Relaxed structures: Cd3Pr

Biaxial strain was applied to Cd3Pr in the (0001) plane. Positive strain is tensile. The atoms and the rest of the lattice relaxed, so that the only stress is the imposed one.

Cd3Pr (R-3m), spin-polarized, relaxed in PBE (VASP):
{"group": "R-3m", "cell": {"a": 5.199, "c": 12.807}, "sites": [["Cd", "3b", 0, 0, 0.5], ["Cd", "6c", 0, 0, 0.2485], ["Pr", "3a", 0, 0, 0]]}

Cd3Pr (R-3m), -1% biaxial strain in the (0001) plane, spin-polarized, relaxed in PBE (VASP):
{"group": "R-3m", "cell": {"a": 5.157, "c": 12.895}, "sites": [["Cd", "3b", 0, 0, 0.5], ["Cd", "6c", 0, 0, 0.2485], ["Pr", "3a", 0, 0, 0]]}

Cd3Pr (R-3m), +1% biaxial strain in the (0001) plane, spin-polarized, relaxed in PBE (VASP):
{"group": "R-3m", "cell": {"a": 5.261, "c": 12.676}, "sites": [["Cd", "3b", 0, 0, 0.5], ["Cd", "6c", 0, 0, 0.2515], ["Pr", "3a", 0, 0, 0]]}

Cd3Pr (R-3m), +2% biaxial strain in the (0001) plane, spin-polarized, relaxed in PBE (VASP):
{"group": "R-3m", "cell": {"a": 5.313, "c": 12.657}, "sites": [["Cd", "3b", 0, 0, 0.5], ["Cd", "6c", 0, 0, 0.2531], ["Pr", "3a", 0, 0, 0]]}

Cd3Pr (R-3m), +2% biaxial strain in the (0001) plane, other dimensions held, spin-polarized, relaxed in PBE (VASP):
{"group": "R-3m", "cell": {"a": 5.313, "c": 12.801}, "sites": [["Cd", "3b", 0, 0, 0.5], ["Cd", "6c", 0, 0, 0.2521], ["Pr", "3a", 0, 0, 0]]}
